Relaxed structures from a DFT study of Sn on Te's site in CdTe (F-43m)

They can include metastable forms and reference structures, such as a clean host or a free molecule. Learned potentials proposed many of the starting structures, and made any amorphous part.

A periodic cell (Cd64SnTe63, charge +1, net moment 1 μB), relaxed in r2SCAN+rVV10:
128
Lattice="-13.0339 0 13.0339 0 13.0339 13.0339 -13.0339 13.0339 0" pbc="T T T"
Cd -3.252 3.253 0.006
Cd -6.526 6.535 0.024
Cd -9.798 9.815 0.02
Cd -3.257 6.518 3.273
Cd -6.526 9.789 3.279
Cd -9.647 12.978 3.538
Cd -13.118 16.433 3.514
Te -4.886 4.877 4.884
Te -8.158 8.148 4.886
Te -11.445 11.373 4.932
Te -14.692 14.618 4.924
Cd -6.496 6.538 6.492
Cd -9.773 9.759 6.538
Cd -16.305 16.29 6.531
Cd -3.274 9.755 6.578
Cd -13.038 13.028 6.571
Cd -6.415 12.944 6.717
Cd -9.786 16.282 6.682
Cd -13.122 19.641 6.707
Te -8.159 4.879 8.068
Te -11.437 8.139 8.134
Te -14.699 11.382 8.148
Te -17.936 14.639 8.132
Te -4.912 8.124 8.207
Te -8.17 11.354 8.23
Te -11.442 14.632 8.24
Te -14.718 17.899 8.226
Cd -6.576 3.25 9.698
Cd -9.784 6.469 9.691
Cd -13.067 9.757 9.775
Cd -16.32 13.014 9.778
Cd -9.793 13.005 9.847
Cd -3.216 13.016 9.85
Cd -13.069 16.282 9.85
Cd -6.515 16.302 9.84
Cd -9.776 19.571 9.842
Cd -6.541 9.739 9.854
Cd -16.331 19.529 9.853
Cd -13.046 22.863 9.856
Te -11.582 4.912 11.201
Te -21.184 14.514 11.217
Te -14.707 8.121 11.383
Te -8.247 8.103 11.437
Te -17.969 11.384 11.386
Te -11.448 11.365 11.436
Te -4.884 11.397 11.448
Te -14.713 14.632 11.44
Te -8.16 14.661 11.434
Te -17.97 17.825 11.435
Te -11.415 17.92 11.434
Te -14.679 21.196 11.442
Cd -10.359 2.716 12.377
Cd -6.162 6.877 12.758
Cd -12.492 0.576 12.985
Cd -13.072 6.506 13.016
Cd -16.328 9.763 13.008
Cd -19.592 13.014 13.02
Cd -9.837 9.772 13.104
Cd -13.068 13.011 13.062
Cd -6.52 13.046 13.054
Cd -16.306 16.242 13.114
Cd -9.798 16.282 13.064
Cd -13.033 19.564 13.051
Cd -16.074 23.036 13.075
Te -14.345 24.769 14.514
Te -21.931 17.174 14.64
Te -14.64 4.862 14.693
Te -11.439 8.075 14.682
Te -17.927 8.154 14.689
Te -21.217 11.445 14.711
Te -14.707 11.368 14.667
Te -8.162 11.4 14.661
Te -18.006 14.635 14.685
Te -11.431 14.642 14.675
Te -4.882 14.667 14.67
Te -14.668 17.915 14.664
Te -8.155 17.922 14.665
Te -11.411 21.198 14.671
Te -17.786 21.324 14.668
Sn -23.994 15.099 15.141
Cd -13.081 22.89 16.197
Cd -16.23 26.027 16.197
Cd -13.075 9.738 16.293
Cd -6.567 9.754 16.291
Cd -16.339 13.001 16.292
Cd -9.805 13.008 16.298
Cd -19.79 16.168 16.258
Cd -13.063 16.268 16.301
Cd -6.531 16.29 16.291
Cd -22.947 19.317 16.254
Cd -16.314 19.512 16.294
Cd -9.787 19.547 16.289
Te -18.085 17.88 17.769
Te -21.232 21.02 17.768
Te -14.682 21.229 17.839
Te -17.891 24.425 17.836
Te -11.436 11.363 17.905
Te -14.709 14.636 17.906
Te -8.161 14.648 17.9
Te -11.426 17.916 17.902
Te -14.685 8.134 17.971
Te -17.931 11.382 17.975
Te -21.113 14.619 18.2
Te -24.49 17.972 18.187
Cd -9.803 9.63 19.422
Cd -16.443 16.271 19.42
Cd -13.062 13.01 19.529
Cd -6.482 13.022 19.474
Cd -9.821 16.253 19.517
Cd -19.587 19.522 19.516
Cd -13.052 19.597 19.471
Cd -16.315 22.8 19.525
Te -14.803 17.97 20.985
Te -21.147 24.313 20.991
Te -17.954 21.16 21.129
Te -14.667 11.401 21.205
Te -11.441 14.638 21.159
Te -17.869 14.688 21.275
Te -21.163 17.951 21.255
Te -24.427 21.237 21.268
Cd -9.758 12.855 22.6
Cd -13.229 16.322 22.59
Cd -16.328 19.535 22.769
Cd -19.576 22.788 22.77
Te -14.606 14.709 24.448
Te -17.912 17.942 24.475
Te -21.181 21.221 24.48
Te -24.414 24.52 24.458

A periodic cell (Cd27SnTe26, charge +2), relaxed in r2SCAN+rVV10:
54
Lattice="9.7754 0 -9.7754 0 9.7754 -9.7754 9.7754 9.7754 0" pbc="T T T"
Cd 16.414 16.442 -19.453
Te 18.074 18.125 -17.951
Te 14.807 14.763 -17.768
Cd 9.847 6.641 -16.33
Te 11.464 8.359 -14.788
Te 11.459 14.534 -14.673
Te 18.001 14.783 -14.695
Te 14.681 17.911 -14.635
Te 7.966 11.313 -14.473
Te 14.843 11.44 -14.532
Cd 12.962 6.665 -13.123
Cd 9.706 16.098 -13.064
Cd 6.541 6.52 -13.02
Cd 9.83 9.773 -12.973
Cd 13.067 12.968 -12.963
Te 11.288 4.974 -11.51
Te 17.874 11.413 -11.502
Te 11.352 17.711 -11.468
Te 8.145 8.146 -11.393
Te 14.645 8.074 -11.362
Te 14.703 14.632 -11.425
Te 11.412 11.388 -11.349
Te 8.071 14.594 -11.294
Te 4.544 11.23 -11.064
Cd 13.421 4.019 -10.117
Cd 13.04 9.747 -9.759
Cd 16.239 12.949 -9.8
Cd 13.038 16.182 -9.806
Cd 9.752 6.56 -9.718
Cd 9.784 12.999 -9.713
Cd 6.56 9.669 -9.648
Sn 2.455 10.846 -8.899
Te 8.122 4.795 -8.193
Te 4.878 7.994 -8.116
Te 11.403 8.125 -8.121
Te 8.155 11.35 -8.104
Te 14.626 11.385 -8.132
Te 11.385 14.652 -8.123
Cd 16.253 9.764 -6.552
Cd 6.488 6.361 -6.461
Cd 13 6.561 -6.462
Cd 9.742 9.699 -6.471
Cd 3.541 9.976 -6.484
Cd 12.973 12.995 -6.521
Cd 6.657 13.029 -6.44
Cd 9.319 3.512 -6.08
Te 8.126 8.002 -4.888
Te 11.376 11.345 -4.886
Te 4.772 4.816 -4.814
Cd 9.734 13.012 -3.354
Cd 12.914 9.65 -3.293
Cd 6.542 9.62 -3.216
Cd 6.398 3.296 -3.137
Cd 9.854 9.906 -0.24

A periodic cell (Cd27SnTe26, charge +2), relaxed in r2SCAN+rVV10:
54
Lattice="9.7754 0 -9.7754 0 9.7754 -9.7754 9.7754 9.7754 0" pbc="T T T"
Cd 16.412 16.447 -19.455
Te 18.066 18.12 -17.945
Te 14.814 14.792 -17.747
Cd 9.827 6.644 -16.32
Cd 13.306 10.088 -16.09
Te 11.438 8.379 -14.775
Te 11.429 14.471 -14.753
Te 18.004 14.783 -14.663
Te 14.656 17.911 -14.635
Te 7.921 11.325 -14.489
Te 14.915 11.485 -14.416
Cd 9.662 16.037 -13.169
Cd 12.93 6.689 -13.094
Cd 9.776 9.783 -12.974
Cd 13.015 12.982 -12.952
Cd 16.278 16.283 -13.02
Te 11.29 17.645 -11.585
Te 11.277 4.983 -11.476
Te 8.101 8.149 -11.394
Te 17.961 11.381 -11.402
Te 14.682 14.617 -11.415
Te 14.636 8.087 -11.349
Te 11.367 11.388 -11.348
Te 8.046 14.6 -11.323
Te 4.517 11.266 -11.105
Cd 13.402 4.018 -10.065
Cd 12.939 16.154 -9.873
Cd 13.009 9.754 -9.76
Cd 16.233 12.923 -9.802
Cd 9.719 6.578 -9.715
Cd 6.512 9.7 -9.683
Cd 9.722 12.991 -9.721
Sn 2.576 10.768 -8.831
Te 8.012 4.878 -8.199
Te 4.683 8.105 -8.207
Te 11.37 8.139 -8.115
Te 8.099 11.35 -8.104
Te 14.598 11.384 -8.13
Te 11.332 14.644 -8.133
Cd 16.225 9.749 -6.562
Cd 6.341 6.469 -6.51
Cd 12.97 6.569 -6.461
Cd 9.707 9.717 -6.473
Cd 12.928 12.991 -6.535
Cd 6.646 13.052 -6.423
Cd 9.233 3.523 -6.142
Te 8.069 8.006 -4.926
Te 11.343 11.35 -4.884
Te 4.703 4.858 -4.848
Cd 12.883 9.646 -3.295
Cd 9.725 13.009 -3.314
Cd 6.369 3.354 -3.197
Cd 6.611 9.618 -3.137
Cd 0.201 0.039 -0.195

A periodic cell (Cd27SnTe26, charge +2), relaxed in r2SCAN+rVV10:
54
Lattice="9.7754 0 -9.7754 0 9.7754 -9.7754 9.7754 9.7754 0" pbc="T T T"
Cd 9.635 9.699 -19.253
Te 17.67 17.61 -18.023
Te 14.555 14.439 -17.885
Sn 10.791 10.637 -16.866
Cd 13.38 10.165 -15.991
Te 11.269 8.145 -14.951
Te 8.401 11.254 -14.992
Te 17.918 14.603 -14.598
Te 14.693 17.897 -14.624
Te 11.607 14.777 -14.484
Te 15.004 11.511 -14.311
Cd 6.537 6.496 -13.002
Cd 9.835 9.677 -13.018
Cd 13.15 13.058 -12.858
Cd 9.887 16.416 -12.897
Te 11.389 4.977 -11.611
Te 5.064 11.344 -11.618
Te 14.645 8.052 -11.491
Te 11.435 11.338 -11.458
Te 8.201 14.594 -11.51
Te 8.15 8.144 -11.398
Te 14.7 14.762 -11.255
Te 18.045 11.378 -11.249
Te 11.406 18.075 -11.233
Cd 9.872 6.582 -9.813
Cd 13.079 9.735 -9.835
Cd 9.819 12.995 -9.843
Cd 16.296 12.998 -9.766
Cd 3.265 6.633 -9.674
Cd 6.572 9.815 -9.748
Te 8.158 4.961 -8.23
Te 11.469 8.139 -8.156
Te 8.226 11.392 -8.159
Te 14.665 11.359 -8.185
Te 11.407 14.636 -8.213
Te 4.818 8.37 -8.065
Cd 13.111 6.556 -6.554
Cd 6.532 6.672 -6.598
Cd 16.229 9.635 -6.643
Cd 13.016 13.01 -6.603
Cd 9.621 16.115 -6.631
Cd 9.827 9.759 -6.524
Cd 6.615 12.986 -6.517
Cd 9.589 3.902 -6.154
Te 4.948 4.873 -5.073
Te 8.244 8.098 -4.885
Te 11.446 11.387 -4.924
Cd 6.619 3.308 -3.456
Cd 3.312 6.574 -3.512
Cd 12.993 9.745 -3.283
Cd 9.785 12.925 -3.28
Cd 6.76 9.643 -3.079
Cd 3.639 3.588 -0.597
Cd 6.333 6.236 -0.13

A periodic cell (Cd27SnTe26, charge +1, net moment 1 μB), relaxed in r2SCAN+rVV10:
54
Lattice="9.7754 0 -9.7754 0 9.7754 -9.7754 9.7754 9.7754 0" pbc="T T T"
Sn 11.648 11.11 -18.177
Te 17.913 17.943 -17.957
Te 14.678 14.681 -17.877
Cd 9.77 6.574 -16.305
Cd 16.301 13.04 -16.259
Cd 13.081 9.886 -16.155
Te 11.406 8.159 -14.651
Te 17.925 14.699 -14.681
Te 8.117 11.323 -14.642
Te 14.732 11.423 -14.564
Te 11.481 14.653 -14.634
Te 14.66 17.925 -14.648
Cd 19.507 13.035 -13.062
Cd 9.806 9.758 -12.971
Cd 6.471 13.002 -13.007
Cd 13.056 13.005 -12.952
Cd 9.764 16.279 -13.024
Cd 16.291 16.292 -13.035
Te 17.811 11.416 -11.496
Te 11.339 4.885 -11.416
Te 8.114 8.146 -11.391
Te 14.618 8.098 -11.385
Te 4.821 11.353 -11.36
Te 11.383 11.409 -11.36
Te 8.121 14.628 -11.418
Te 14.642 14.704 -11.385
Te 11.35 17.925 -11.397
Cd 19.428 9.896 -9.853
Cd 13.085 3.419 -9.819
Cd 3.222 6.547 -9.769
Cd 9.781 6.572 -9.77
Cd 13.023 9.775 -9.765
Cd 16.218 12.999 -9.805
Cd 6.508 9.761 -9.725
Cd 9.752 13.06 -9.741
Te 8.112 4.866 -8.215
Te 4.839 8.154 -8.107
Te 11.377 8.165 -8.125
Te 8.122 11.407 -8.133
Te 14.62 11.408 -8.133
Te 11.383 14.681 -8.137
Cd 16.246 9.757 -6.567
Cd 6.478 6.497 -6.526
Cd 13.035 6.577 -6.528
Cd 9.742 9.801 -6.494
Cd 12.989 13.053 -6.51
Cd 9.438 3.598 -6.168
Te 4.873 4.853 -4.877
Te 8.138 8.086 -4.912
Te 11.383 11.402 -4.88
Cd 3.238 6.501 -3.265
Cd 6.496 9.661 -3.256
Cd 12.981 9.749 -3.274
Cd 6.525 6.518 -0.01

A periodic cell (Cd64SnTe63, charge +1, net moment 1 μB), relaxed in r2SCAN+rVV10:
128
Lattice="-13.0339 0 13.0339 0 13.0339 13.0339 -13.0339 13.0339 0" pbc="T T T"
Cd -9.784 9.787 0.001
Cd -3.27 6.503 3.235
Cd -13.018 9.808 3.239
Cd -6.522 9.76 3.265
Cd -0.311 3.568 3.585
Te -4.875 4.858 4.88
Te -8.144 8.121 4.891
Te -11.371 11.407 4.888
Te -14.664 14.566 4.899
Cd -6.517 6.492 6.515
Cd -3.254 9.728 6.502
Cd -16.282 9.776 6.509
Cd -9.764 9.758 6.521
Cd -16.304 16.263 6.528
Cd -12.976 12.991 6.571
Cd -6.459 12.976 6.566
Cd -9.725 16.249 6.599
Te -11.412 8.14 8.144
Te -4.885 8.111 8.14
Te -14.652 17.892 8.131
Te -8.149 4.858 8.151
Te -14.668 11.399 8.153
Te -8.141 11.378 8.156
Te -17.939 14.638 8.165
Te -11.4 14.655 8.184
Cd -3.312 12.973 9.71
Cd -9.771 6.518 9.753
Cd -6.516 9.737 9.769
Cd -19.55 9.776 9.78
Cd -13.029 9.774 9.776
Cd -0.015 9.755 9.766
Cd -16.289 13.03 9.791
Cd -9.753 13.012 9.794
Cd -19.578 16.268 9.799
Cd -13.038 16.298 9.803
Cd -6.515 16.289 9.78
Cd -16.293 19.525 9.768
Cd -9.776 19.559 9.797
Te -11.442 4.892 11.372
Te -14.677 8.148 11.399
Te -8.153 8.118 11.409
Te -17.929 11.402 11.41
Te -11.406 11.397 11.408
Te -4.9 11.376 11.396
Te -21.223 14.602 11.444
Te -14.664 14.655 11.413
Te -8.145 14.661 11.407
Te -17.926 17.892 11.404
Te -11.402 17.921 11.416
Te -14.668 21.153 11.397
Cd -9.704 3.409 12.972
Cd -13.009 6.573 13.011
Cd -16.296 9.781 13.039
Cd -9.76 9.784 13.02
Cd -3.255 9.765 13.016
Cd -13.031 13.034 13.04
Cd -6.53 13.013 13.015
Cd -3.328 16.249 12.988
Cd -16.286 16.291 13.042
Cd -9.779 16.289 13.039
Cd -19.52 19.562 13.021
Cd -13.033 19.551 13.042
Cd -6.536 19.558 13.036
Cd -19.536 13.003 13.076
Sn -24.19 14.387 14.425
Te -14.666 4.866 14.578
Te -14.648 24.451 14.617
Te -17.926 8.14 14.654
Te -11.405 8.158 14.666
Te -21.206 11.413 14.696
Te -14.665 11.4 14.664
Te -8.146 11.397 14.665
Te -17.916 14.654 14.668
Te -11.405 14.657 14.665
Te -4.916 14.653 14.659
Te -21.137 17.933 14.701
Te -14.659 17.915 14.665
Te -8.156 17.92 14.662
Te -17.91 21.18 14.668
Te -11.406 21.184 14.661
Cd -3.294 12.995 16.23
Cd -9.746 6.579 16.268
Cd -13.046 9.787 16.304
Cd -6.508 9.781 16.286
Cd -16.287 13.027 16.301
Cd -9.779 13.035 16.289
Cd -19.501 16.285 16.321
Cd -13.033 16.291 16.29
Cd -6.539 16.296 16.293
Cd -16.267 19.565 16.29
Cd -9.785 19.553 16.288
Cd -22.739 13.14 16.414
Te -14.644 8.094 17.901
Te -17.907 11.371 17.917
Te -11.403 11.4 17.923
Te -14.663 14.659 17.919
Te -8.151 14.655 17.922
Te -24.34 17.904 17.934
Te -17.896 17.945 17.924
Te -11.407 17.917 17.916
Te -21.163 21.186 17.934
Te -14.646 21.207 17.904
Te -17.915 24.437 17.923
Te -21.074 14.677 18.021
Cd -13.044 13.028 19.54
Cd -6.524 13.03 19.542
Cd -16.285 16.295 19.542
Cd -9.782 16.292 19.538
Cd -13.031 19.566 19.526
Cd -9.777 9.781 19.551
Cd -26.044 19.538 19.559
Cd -19.533 19.558 19.558
Te -14.664 11.37 21.153
Te -17.919 14.674 21.174
Te -11.408 14.655 21.167
Te -21.167 17.946 21.201
Te -14.665 17.944 21.155
Te -24.425 21.171 21.18
Te -17.915 21.193 21.18
Te -21.176 24.433 21.183
Cd -9.812 13 22.781
Cd -13.059 16.285 22.756
Cd -16.295 19.555 22.798
Te -14.764 14.677 24.325
Te -17.936 17.943 24.433
Te -21.185 21.196 24.447
Te -24.471 24.439 24.445
Cd -13.133 13.149 25.976

A periodic cell (Cd27SnTe26, charge +1, net moment 1 μB), relaxed in r2SCAN+rVV10 with forces of up to 0.11 eV/Å left:
54
Lattice="9.7754 0 -9.7754 0 9.7754 -9.7754 9.7754 9.7754 0" pbc="T T T"
Sn 11.627 11.202 -18.123
Te 14.714 14.671 -17.888
Te 17.961 17.938 -17.948
Cd 9.779 6.531 -16.294
Cd 13.043 9.86 -16.153
Te 8.151 11.313 -14.655
Te 11.502 14.632 -14.652
Te 17.91 14.676 -14.681
Te 14.671 17.925 -14.652
Te 11.414 8.118 -14.636
Te 14.74 11.377 -14.569
Cd 9.821 9.736 -12.973
Cd 6.526 12.989 -12.994
Cd 13.08 12.983 -12.97
Cd 9.814 16.259 -13.023
Cd 16.292 16.285 -13.034
Te 11.337 4.907 -11.453
Te 17.853 11.394 -11.48
Te 14.67 8.081 -11.376
Te 8.101 8.155 -11.393
Te 11.414 11.383 -11.369
Te 8.177 14.611 -11.405
Te 14.646 14.692 -11.387
Te 11.394 17.917 -11.394
Te 4.836 11.373 -11.338
Cd 9.734 0.11 -9.844
Cd 13.065 3.455 -9.829
Cd 9.782 6.579 -9.79
Cd 13.05 9.748 -9.772
Cd 16.239 12.99 -9.822
Cd 6.587 16.281 -9.775
Cd 3.253 6.546 -9.743
Cd 6.509 9.769 -9.708
Cd 9.795 13.024 -9.733
Te 8.123 4.867 -8.227
Te 11.404 8.14 -8.135
Te 4.853 8.164 -8.087
Te 8.152 11.389 -8.121
Te 14.647 11.391 -8.148
Te 11.412 14.661 -8.13
Cd 16.27 9.741 -6.573
Cd 6.504 6.496 -6.514
Cd 13.068 6.556 -6.539
Cd 9.779 9.773 -6.497
Cd 6.522 12.998 -6.484
Cd 13.026 13.03 -6.511
Cd 9.507 3.542 -6.244
Te 4.917 4.825 -4.875
Te 8.18 8.072 -4.902
Te 11.403 11.392 -4.882
Cd 3.301 6.492 -3.27
Cd 6.538 9.653 -3.251
Cd 13.017 9.763 -3.26
Cd 9.734 13.018 -3.301

A periodic cell (Cd64SnTe63, charge +1, net moment 1 μB), relaxed in r2SCAN+rVV10:
128
Lattice="-13.0339 0 13.0339 0 13.0339 13.0339 -13.0339 13.0339 0" pbc="T T T"
Cd -9.785 9.798 0.02
Cd -13.036 9.794 3.248
Cd -6.529 9.774 3.268
Cd -9.759 13.14 3.39
Cd -0.281 3.546 3.529
Te -4.873 4.861 4.876
Te -8.143 8.123 4.892
Te -11.39 11.392 4.901
Te -14.655 14.578 4.878
Cd -6.511 6.496 6.514
Cd -3.246 9.733 6.505
Cd -9.761 9.758 6.525
Cd -16.293 16.269 6.517
Cd -12.991 12.996 6.567
Cd -6.461 12.978 6.569
Cd -9.73 16.25 6.585
Te -8.15 4.865 8.148
Te -11.421 8.147 8.14
Te -4.881 8.117 8.141
Te -14.647 17.897 8.126
Te -14.685 11.409 8.154
Te -8.14 11.377 8.161
Te -17.94 14.651 8.159
Te -11.404 14.656 8.175
Cd -9.768 6.533 9.743
Cd -3.305 12.981 9.716
Cd -6.506 9.744 9.774
Cd -19.564 9.789 9.785
Cd -13.037 9.785 9.771
Cd -0.008 9.764 9.769
Cd -16.303 13.038 9.797
Cd -9.761 13.017 9.789
Cd -19.58 16.279 9.802
Cd -13.037 16.298 9.797
Cd -6.523 16.29 9.773
Cd -16.283 19.532 9.767
Cd -9.779 19.563 9.797
Te -11.468 4.921 11.346
Te -8.152 8.125 11.407
Te -14.7 8.169 11.392
Te -17.953 11.421 11.418
Te -11.411 11.401 11.406
Te -4.893 11.383 11.402
Te -14.666 14.659 11.412
Te -8.15 14.664 11.403
Te -17.92 17.899 11.401
Te -11.406 17.923 11.414
Te -14.662 21.164 11.399
Te -21.243 14.64 11.463
Cd -9.749 3.456 12.963
Cd -6.478 6.539 13.015
Cd -13.029 6.594 13.001
Cd -16.314 9.8 13.04
Cd -9.766 9.786 13.019
Cd -3.24 9.78 13.023
Cd -13.035 13.038 13.039
Cd -6.532 13.019 13.013
Cd -16.286 16.294 13.041
Cd -9.782 16.292 13.037
Cd -3.329 16.257 12.976
Cd -13.034 19.554 13.041
Cd -6.543 19.565 13.035
Cd -19.559 13.027 13.086
Sn -24.217 14.459 14.473
Te -14.673 4.876 14.568
Te -14.629 24.466 14.618
Te -17.933 8.148 14.656
Te -11.408 8.158 14.66
Te -21.224 11.434 14.714
Te -14.666 11.402 14.663
Te -8.149 11.4 14.661
Te -17.915 14.66 14.672
Te -11.409 14.66 14.663
Te -4.914 14.659 14.653
Te -21.137 17.939 14.689
Te -14.662 17.92 14.664
Te -8.157 17.922 14.661
Te -17.905 21.191 14.666
Te -11.41 21.186 14.668
Cd -3.291 13 16.224
Cd -16.305 6.511 16.27
Cd -9.744 6.579 16.261
Cd -13.043 9.788 16.299
Cd -6.512 9.786 16.284
Cd -16.287 13.028 16.302
Cd -9.781 13.037 16.287
Cd -19.526 16.272 16.32
Cd -13.036 16.293 16.289
Cd -6.538 16.297 16.29
Cd -16.284 19.555 16.29
Cd -9.785 19.553 16.29
Te -14.642 8.098 17.9
Te -17.905 11.374 17.922
Te -11.405 11.402 17.919
Te -14.664 14.661 17.92
Te -8.154 14.659 17.918
Te -24.343 17.899 17.915
Te -17.919 17.938 17.92
Te -11.413 17.921 17.916
Te -21.171 21.193 17.931
Te -14.665 21.198 17.909
Te -17.917 24.445 17.917
Te -21.088 14.663 18.018
Cd -13.041 13.031 19.54
Cd -6.527 13.036 19.541
Cd -16.299 16.294 19.534
Cd -9.784 16.297 19.537
Cd -26.04 19.536 19.547
Cd -13.039 19.564 19.528
Cd -16.296 22.813 19.545
Cd -9.778 9.788 19.551
Cd -19.545 19.558 19.553
Te -14.66 11.377 21.157
Te -17.919 14.674 21.177
Te -11.41 14.663 21.168
Te -21.179 17.946 21.197
Te -14.685 17.947 21.15
Te -24.428 21.173 21.176
Te -17.937 21.201 21.179
Te -21.185 24.448 21.184
Cd -13.078 16.287 22.746
Cd -9.806 13.026 22.792
Cd -16.311 19.566 22.791
Te -14.756 14.675 24.333
Te -17.947 17.95 24.427
Te -24.463 24.447 24.449
Te -21.195 21.205 24.45
Cd -13.098 13.161 25.979

A periodic cell (Cd64SnTe63, charge +1, net moment 1 μB), relaxed in r2SCAN+rVV10:
128
Lattice="-13.0339 0 13.0339 0 13.0339 13.0339 -13.0339 13.0339 0" pbc="T T T"
Cd -13.018 9.805 3.24
Cd -3.287 6.526 3.258
Cd -6.529 9.773 3.267
Te -14.588 14.643 4.816
Te -4.883 4.862 4.883
Te -8.143 8.124 4.892
Te -11.369 11.423 4.869
Cd -6.521 6.491 6.519
Cd -0.012 6.53 6.542
Cd -3.269 9.739 6.51
Cd -16.279 9.795 6.506
Cd -9.764 9.765 6.517
Cd -12.991 13.031 6.523
Cd -16.26 16.273 6.481
Cd -6.471 12.982 6.569
Cd -9.731 16.291 6.569
Te -11.415 8.14 8.146
Te -4.894 8.115 8.148
Te -14.656 11.425 8.131
Te -17.91 14.654 8.133
Te -14.662 17.896 8.141
Te -8.161 4.859 8.159
Te -8.146 11.378 8.165
Te -11.393 14.666 8.155
Cd -3.321 12.977 9.716
Cd -9.797 6.502 9.77
Cd -6.529 9.732 9.783
Cd -19.555 9.787 9.782
Cd -13.031 9.797 9.764
Cd -0.025 9.757 9.764
Cd -16.282 13.038 9.78
Cd -9.767 13.031 9.783
Cd -19.565 16.266 9.782
Cd -13.023 16.299 9.785
Cd -6.521 16.298 9.781
Cd -16.302 19.526 9.774
Te -11.506 4.871 11.394
Te -8.169 8.1 11.422
Te -14.676 8.171 11.384
Te -17.927 11.418 11.402
Te -11.403 11.402 11.404
Te -4.909 11.376 11.402
Te -21.212 14.581 11.43
Te -14.653 14.661 11.402
Te -8.147 14.664 11.403
Te -17.94 17.892 11.414
Te -11.398 17.929 11.406
Te -14.673 21.155 11.399
Cd -9.583 3.494 12.816
Cd -13.065 6.585 13.044
Cd -22.821 9.819 13.045
Cd -16.303 9.79 13.037
Cd -9.77 9.786 13.026
Cd -3.253 9.773 13.021
Cd -13.029 13.038 13.034
Cd -6.525 13.032 13.024
Cd -16.271 16.298 13.031
Cd -9.777 16.298 13.032
Cd -3.304 16.284 12.987
Cd -19.551 19.537 13.049
Cd -13.024 19.558 13.035
Cd -19.527 13.002 13.098
Te -14.703 4.904 14.612
Te -4.894 14.665 14.65
Te -14.627 24.471 14.617
Te -17.933 8.153 14.656
Te -11.403 8.153 14.661
Te -21.207 11.429 14.709
Te -14.66 11.4 14.659
Te -8.147 11.404 14.659
Te -17.896 14.66 14.666
Te -11.403 14.663 14.657
Te -21.187 17.898 14.748
Te -14.653 17.926 14.659
Te -8.149 17.925 14.653
Te -17.921 21.176 14.667
Te -11.401 21.189 14.658
Sn -24.589 14.508 14.791
Cd -3.258 13.033 16.247
Cd -13.063 3.453 16.33
Cd -9.783 6.587 16.323
Cd -13.044 9.782 16.299
Cd -6.505 9.8 16.284
Cd -16.279 13.018 16.306
Cd -9.779 13.04 16.284
Cd -19.489 16.257 16.337
Cd -13.03 16.295 16.284
Cd -6.526 16.298 16.277
Cd -16.269 19.566 16.287
Cd -9.778 19.556 16.28
Cd -22.747 13.175 16.362
Te -14.659 8.119 17.909
Te -17.914 11.382 17.922
Te -11.403 11.4 17.915
Te -14.664 14.666 17.915
Te -8.146 14.662 17.909
Te -11.406 17.926 17.909
Te -17.906 17.951 17.922
Te -21.153 21.202 17.933
Te -14.652 21.212 17.902
Te -17.9 24.458 17.909
Te -21.087 14.676 18.021
Te -24.385 17.947 17.968
Cd -13.054 13.018 19.53
Cd -6.518 13.041 19.533
Cd -16.295 16.293 19.541
Cd -9.779 16.296 19.525
Cd -13.033 19.569 19.521
Cd -9.781 9.787 19.554
Cd -19.534 19.569 19.563
Te -11.413 14.657 21.148
Te -14.675 11.376 21.158
Te -17.927 14.676 21.177
Te -21.165 17.957 21.203
Te -14.677 17.954 21.15
Te -24.43 21.178 21.184
Te -17.914 21.212 21.177
Te -21.172 24.447 21.176
Cd -13.093 16.258 22.728
Cd -9.834 12.996 22.768
Cd -22.806 19.573 22.832
Cd -16.303 19.569 22.798
Te -14.771 14.672 24.33
Te -17.941 17.953 24.428
Te -24.481 24.438 24.432
Te -21.192 21.216 24.452
Cd -13.08 13.163 25.951
Cd -19.572 19.572 26.064

A periodic cell (Cd27SnTe26, charge +1, net moment 1 μB), relaxed in r2SCAN+rVV10:
54
Lattice="9.7754 0 -9.7754 0 9.7754 -9.7754 9.7754 9.7754 0" pbc="T T T"
Te 14.889 14.709 -17.952
Te 17.943 18.043 -17.875
Sn 11.97 11.805 -17.436
Cd 9.743 6.565 -16.284
Te 11.353 13.899 -15.429
Te 11.427 8.154 -14.667
Te 7.942 11.236 -14.7
Te 14.348 17.757 -14.657
Te 14.914 11.359 -14.566
Te 17.918 14.698 -14.635
Cd 12.938 12.906 -13.254
Cd 9.715 9.747 -13.072
Cd 16.156 16.273 -13.078
Cd 9.731 3.274 -13.001
Cd 13.05 6.539 -13.014
Te 14.363 14.681 -11.567
Te 8.067 8.089 -11.481
Te 11.369 11.356 -11.481
Te 11.414 4.87 -11.392
Te 14.704 8.121 -11.391
Te 4.97 11.392 -11.44
Te 8.274 14.657 -11.44
Te 17.924 11.448 -11.297
Te 11.395 18.374 -10.943
Cd 16.012 13.062 -9.966
Cd 9.709 6.504 -9.834
Cd 12.987 9.745 -9.815
Cd 6.569 9.766 -9.773
Cd 9.878 13.027 -9.763
Cd 6.691 16.371 -9.811
Cd 3.204 6.577 -9.74
Cd 9.767 0.669 -9.166
Te 7.927 4.877 -8.339
Te 11.355 8.076 -8.198
Te 8.226 11.368 -8.179
Te 14.588 11.366 -8.176
Te 4.977 8.096 -8.135
Te 11.397 14.69 -8.107
Cd 9.163 2.75 -7.076
Cd 12.928 6.304 -6.677
Cd 6.558 6.461 -6.455
Cd 16.016 9.589 -6.492
Cd 9.859 9.785 -6.519
Cd 6.646 13.005 -6.526
Cd 13.026 13.028 -6.523
Cd 3.531 9.671 -6.341
Te 4.866 4.878 -4.877
Te 8.262 8.086 -4.886
Te 11.387 11.435 -4.857
Cd 6.568 3.319 -3.305
Cd 3.194 0.039 -3.203
Cd 6.68 9.706 -3.16
Cd 9.57 7.14 -2.636
Cd 3.494 3.418 -0.117
